Relaxed structures: Ta3NbC2N2

A uniaxial stress strained Ta3NbC2N2 along [0001]. Positive strain is tensile. The atoms and the rest of the lattice relaxed, so that the only stress is the imposed one.

Ta3NbC2N2 (P3m1), -1% uniaxial strain along [0001], relaxed in PBE (VASP):
{"group": "P3m1", "cell": {"a": 3.283, "c": 11.697}, "sites": [["C", "1c", "2/3", "1/3", 0.1832], ["C", "1c", "2/3", "1/3", 0.6841], ["N", "1a", 0, 0, 0.4342], ["N", "1a", 0, 0, 0.9323], ["Nb", "1a", 0, 0, 0.2591], ["Ta", "1a", 0, 0, 0.7582], ["Ta", "1c", "2/3", "1/3", 0.0101], ["Ta", "1c", "2/3", "1/3", 0.5088]]}

Ta3NbC2N2 (P3m1), +1% uniaxial strain along [0001], relaxed in PBE (VASP):
{"group": "P3m1", "cell": {"a": 3.254, "c": 11.933}, "sites": [["C", "1c", "2/3", "1/3", 0.1823], ["C", "1c", "2/3", "1/3", 0.6832], ["N", "1a", 0, 0, 0.4326], ["N", "1a", 0, 0, 0.9308], ["Nb", "1a", 0, 0, 0.2601], ["Ta", "1a", 0, 0, 0.7593], ["Ta", "1c", "2/3", "1/3", 0.0114], ["Ta", "1c", "2/3", "1/3", 0.5103]]}

Ta3NbC2N2 (P3m1), +2% uniaxial strain along [0001], relaxed in PBE (VASP):
{"group": "P3m1", "cell": {"a": 3.24, "c": 12.052}, "sites": [["C", "1c", "2/3", "1/3", 0.1819], ["C", "1c", "2/3", "1/3", 0.6827], ["N", "1a", 0, 0, 0.432], ["N", "1a", 0, 0, 0.93], ["Nb", "1a", 0, 0, 0.2606], ["Ta", "1a", 0, 0, 0.7599], ["Ta", "1c", "2/3", "1/3", 0.012], ["Ta", "1c", "2/3", "1/3", 0.511]]}

Ta3NbC2N2 (P3m1), +2% uniaxial strain along [0001], other dimensions held, relaxed in PBE (VASP):
{"group": "P3m1", "cell": {"a": 3.268, "c": 12.052}, "sites": [["C", "1c", "2/3", "1/3", 0.1821], ["C", "1c", "2/3", "1/3", 0.6831], ["N", "1a", 0, 0, 0.4327], ["N", "1a", 0, 0, 0.9305], ["Nb", "1a", 0, 0, 0.2601], ["Ta", "1a", 0, 0, 0.7594], ["Ta", "1c", "2/3", "1/3", 0.0115], ["Ta", "1c", "2/3", "1/3", 0.5105]]}
